Relaxed structures: SrAu6Ge

Films of SrAu6Ge with (11-20) faces were cut to different thicknesses. Each has the bulk's composition, and bare surfaces. Indices refer to the conventional cell of the ordered crystal (R-3m). The in-plane lattice was held at the bulk's, and all atoms relaxed.

SrAu6Ge (R-3m), relaxed in PBEsol:
{"group": "R-3m", "cell": {"a": 6.849, "c": 12.69}, "sites": [["Au", "18h", 0.0701, 0.5351, 0.8964], ["Ge", "3b", 0, 0, 0.5], ["Sr", "3a", 0, 0, 0]]}

The (11-20) surface of SrAu6Ge (R-3m), 6.9 Å film, relaxed in r2SCAN:
16
Lattice="5.8583 0.039 0 -2.2799 8.7442 0 0 0 19.1296" pbc="T T F"
Au 4.981 3.122 6.721
Au -1.403 5.661 6.721
Ge 2.929 0.019 7.619
Au 0.681 1.192 7.765
Au 2.897 7.591 7.765
Sr 1.789 4.392 8.147
Au 4.962 2.939 9.457
Au -1.384 5.844 9.457
Au 2.685 1.491 9.673
Au 0.893 7.292 9.673
Sr 0 0 10.983
Au 1.108 3.2 11.365
Au 2.47 5.583 11.365
Ge -1.14 4.372 11.511
Au 2.666 1.309 12.408
Au 0.912 7.474 12.408

The (11-20) surface of SrAu6Ge (R-3m), 6.9 Å film, relaxed in PBEsol:
16
Lattice="5.7906 0.0002 0 -2.3109 8.6661 0 0 0 19.1296" pbc="T T F"
Au 4.747 3.026 6.826
Au -1.268 5.641 6.826
Ge 2.895 0 7.514
Au 0.63 1.198 7.778
Au 2.85 7.468 7.778
Sr 1.74 4.333 8.169
Au 4.896 2.891 9.525
Au -1.417 5.776 9.525
Au 2.634 1.443 9.604
Au 0.846 7.224 9.604
Sr 0 0 10.961
Au 1.11 3.135 11.352
Au 2.37 5.531 11.352
Ge -1.155 4.333 11.615
Au 2.783 1.308 12.304
Au 0.697 7.359 12.304

The (11-20) surface of SrAu6Ge (R-3m), 10.3 Å film, relaxed in r2SCAN:
24
Lattice="5.8583 0.039 0 -2.2799 8.7442 0 0 0 22.5546" pbc="T T F"
Au -0.734 3.12 6.596
Au 4.313 5.663 6.596
Ge 2.929 0.019 7.809
Au 0.743 1.185 7.76
Au 2.835 7.598 7.76
Sr 1.789 4.392 8.148
Au 4.94 2.84 9.284
Au -1.361 5.943 9.284
Au 2.682 1.434 9.903
Au 0.897 7.349 9.903
Sr 0 0 11.277
Au 1.111 3.183 11.277
Ge -1.14 4.372 11.277
Au 2.467 5.6 11.277
Au 2.682 1.434 12.651
Au 0.897 7.349 12.651
Au 4.94 2.84 13.27
Au -1.361 5.943 13.27
Sr 1.789 4.392 14.406
Ge 2.929 0.019 14.745
Au 0.743 1.185 14.795
Au 2.835 7.598 14.795
Au -0.734 3.12 15.959
Au 4.313 5.663 15.959

The (11-20) surface of SrAu6Ge (R-3m), 10.3 Å film, relaxed in PBEsol:
24
Lattice="5.7906 0.0002 0 -2.3109 8.6661 0 0 0 22.5546" pbc="T T F"
Au -0.783 3.077 6.621
Au 4.262 5.589 6.621
Ge 2.895 0 7.793
Au 0.715 1.18 7.804
Au 2.765 7.486 7.804
Sr 1.74 4.333 8.156
Au 4.863 2.798 9.289
Au -1.383 5.868 9.289
Au 2.633 1.392 9.91
Au 0.847 7.275 9.91
Sr 0 0 11.277
Au 1.08 3.133 11.277
Ge -1.155 4.333 11.277
Au 2.4 5.533 11.277
Au 2.633 1.392 12.645
Au 0.847 7.275 12.645
Au 4.863 2.798 13.265
Au -1.383 5.868 13.265
Sr 1.74 4.333 14.399
Ge 2.895 0 14.761
Au 0.715 1.18 14.751
Au 2.765 7.486 14.751
Au -0.783 3.077 15.934
Au 4.262 5.589 15.934

The (11-20) surface of SrAu6Ge (R-3m), 13.7 Å film, relaxed in r2SCAN:
32
Lattice="5.8583 0.039 0 -2.2799 8.7442 0 0 0 25.9796" pbc="T T F"
Au -0.771 3.116 6.662
Au 4.349 5.667 6.662
Au 0.768 1.165 7.684
Au 2.81 7.618 7.684
Ge 2.929 0.019 7.782
Sr 1.789 4.392 8.18
Au 5.036 2.693 9.348
Au -1.458 6.09 9.348
Au 2.673 1.426 9.892
Au 0.905 7.358 9.892
Ge -1.14 4.372 11.142
Sr 0 0 11.336
Au 1.136 3.17 11.346
Au 2.442 5.613 11.346
Au 2.735 1.415 12.653
Au 0.843 7.368 12.653
Au 4.912 3.015 13.327
Au -1.334 5.768 13.327
Au 0.653 1.222 14.634
Sr 1.789 4.392 14.644
Au 2.925 7.561 14.634
Ge 2.929 0.019 14.838
Au 4.974 3.005 16.088
Au -1.396 5.778 16.088
Au 2.611 1.737 16.632
Au 0.967 7.046 16.632
Sr 0 0 17.799
Ge -1.14 4.372 18.198
Au 1.021 3.226 18.295
Au 2.557 5.557 18.295
Au 2.56 1.275 19.318
Au 1.019 7.508 19.318

The (11-20) surface of SrAu6Ge (R-3m), 13.7 Å film, relaxed in PBEsol:
32
Lattice="5.7906 0.0002 0 -2.3109 8.6661 0 0 0 25.9796" pbc="T T F"
Au 4.942 3.067 6.726
Au -1.463 5.6 6.726
Ge 2.895 0 7.746
Au 0.737 1.16 7.734
Au 2.742 7.506 7.734
Sr 1.74 4.333 8.215
Au 4.956 2.637 9.388
Au -1.476 6.029 9.388
Au 2.598 1.385 9.884
Au 0.882 7.281 9.884
Ge -1.155 4.333 11.186
Sr 0 0 11.35
Au 1.098 3.123 11.367
Au 2.382 5.544 11.367
Au 2.702 1.378 12.624
Au 0.778 7.288 12.624
Au 4.829 2.955 13.355
Au -1.349 5.711 13.355
Au 0.642 1.21 14.613
Sr 1.74 4.333 14.63
Au 2.838 7.456 14.613
Ge 2.895 0 14.793
Au 4.933 2.948 16.095
Au -1.453 5.718 16.095
Au 2.574 1.696 16.591
Au 0.905 6.97 16.591
Sr 0 0 17.765
Au 1.003 3.173 18.246
Ge -1.155 4.333 18.233
Au 2.477 5.493 18.246
Au 2.588 1.267 19.254
Au 0.891 7.4 19.254

The (11-20) surface of SrAu6Ge (R-3m), 17.1 Å film, relaxed in r2SCAN:
40
Lattice="5.8583 0.039 0 -2.2799 8.7442 0 0 0 29.4047" pbc="T T F"
Au -0.778 3.111 6.639
Au 4.356 5.673 6.639
Au 0.77 1.171 7.674
Au 2.808 7.612 7.674
Ge 2.929 0.019 7.768
Sr 1.789 4.392 8.171
Au 5.002 2.696 9.322
Au -1.424 6.088 9.322
Au 2.653 1.415 9.898
Au 0.925 7.368 9.898
Ge -1.14 4.372 11.134
Au 1.105 3.19 11.311
Au 2.474 5.594 11.311
Sr 0 0 11.355
Au 2.697 1.474 12.653
Au 0.882 7.309 12.653
Au 4.912 3.02 13.333
Au -1.333 5.763 13.333
Ge 2.929 0.019 14.702
Au 0.651 1.24 14.702
Sr 1.789 4.392 14.702
Au 2.928 7.543 14.702
Au 4.912 3.02 16.071
Au -1.333 5.763 16.071
Au 2.697 1.474 16.752
Au 0.882 7.309 16.752
Sr 0 0 18.049
Au 1.105 3.19 18.094
Au 2.474 5.594 18.094
Ge -1.14 4.372 18.271
Au 2.653 1.415 19.507
Au 0.925 7.368 19.507
Au 5.002 2.696 20.083
Au -1.424 6.088 20.083
Sr 1.789 4.392 21.233
Ge 2.929 0.019 21.637
Au 0.77 1.171 21.731
Au 2.808 7.612 21.731
Au -0.778 3.111 22.766
Au 4.356 5.673 22.766

The (11-20) surface of SrAu6Ge (R-3m), 17.1 Å film, relaxed in PBEsol:
40
Lattice="5.7906 0.0002 0 -2.3109 8.6661 0 0 0 29.4047" pbc="T T F"
Au 4.934 3.062 6.708
Au -1.454 5.604 6.708
Ge 2.895 0 7.734
Au 0.738 1.166 7.732
Au 2.742 7.501 7.732
Sr 1.74 4.333 8.212
Au 4.926 2.64 9.369
Au -1.447 6.026 9.369
Au 2.584 1.372 9.896
Au 0.896 7.294 9.896
Ge -1.155 4.333 11.18
Au 1.078 3.137 11.339
Au 2.402 5.529 11.339
Sr 0 0 11.385
Au 2.671 1.422 12.636
Au 0.809 7.244 12.636
Au 4.846 2.95 13.348
Au -1.366 5.716 13.348
Ge 2.895 0 14.702
Au 0.653 1.226 14.702
Sr 1.74 4.333 14.702
Au 2.827 7.44 14.702
Au 4.846 2.95 16.057
Au -1.366 5.716 16.057
Au 2.671 1.422 16.768
Au 0.809 7.244 16.768
Sr 0 0 18.02
Au 1.078 3.137 18.066
Au 2.402 5.529 18.066
Ge -1.155 4.333 18.225
Au 2.584 1.372 19.508
Au 0.896 7.294 19.508
Au 4.926 2.64 20.035
Au -1.447 6.026 20.035
Sr 1.74 4.333 21.193
Ge 2.895 0 21.671
Au 0.738 1.166 21.673
Au 2.742 7.501 21.673
Au 4.934 3.062 22.697
Au -1.454 5.604 22.697
